Relaxed structures: SnSi4C5

In SnSi4C5, every Sn atom was replaced by Ge, Zr or Ta. Each began in the structure of SnSi4C5, and the atoms and the lattice relaxed within its symmetry.

ZrSi4C5 (R3m), unstable to distortion according to a learned potential, relaxed in PBEsol (VASP):
{"group": "R3m", "cell": {"a": 3.153, "c": 39.71}, "sites": [["C", "3a", 0, 0, 0.1413], ["C", "3a", 0, 0, 0.3928], ["C", "3a", 0, 0, 0.6001], ["C", "3a", 0, 0, 0.8704], ["C", "3a", 0, 0, 0.9967], ["Si", "3a", 0, 0, 0.0448], ["Si", "3a", 0, 0, 0.1885], ["Si", "3a", 0, 0, 0.6481], ["Si", "3a", 0, 0, 0.9183], ["Zr", "3a", 0, 0, 0.449]]}
